Relaxed structures: In4AlAs5

In In4AlAs5, a fraction x of the Al atoms was replaced by Ga. Every composition used one cell of 20 atoms with 2 of these sites, and the atoms and the lattice relaxed.

In4GaAs5 (Cm), relaxed in r2SCAN (VASP):
{"group": "Cm", "cell": {"a": 7.376, "b": 21.295, "c": 4.256, "beta": 125.24}, "sites": [["As", "2a", 0.0296, 0.5, 0.0302], ["As", "4b", 0.4922, 0.1998, 0.9919], ["As", "4b", 0.4922, 0.406, 0.9922], ["Ga", "2a", 0.2538, 0.5, 0.7546], ["In", "4b", 0.2477, 0.3027, 0.7474], ["In", "4b", 0.2511, 0.0964, 0.751]]}

In4GaAs5 (started in Cm), relaxed in PBEsol (GPAW):
{"group": "Imm2", "cell": {"a": 4.238, "b": 21.221, "c": 6.007}, "sites": [["As", "2b", 0, 0.5, 0.0271], ["As", "4d", 0, 0.0946, 0.993], ["As", "4d", 0, 0.3001, 0.9926], ["Ga", "2a", 0, 0, 0.7528], ["In", "4d", 0, 0.1975, 0.7484], ["In", "4d", 0, 0.4034, 0.7512]]}
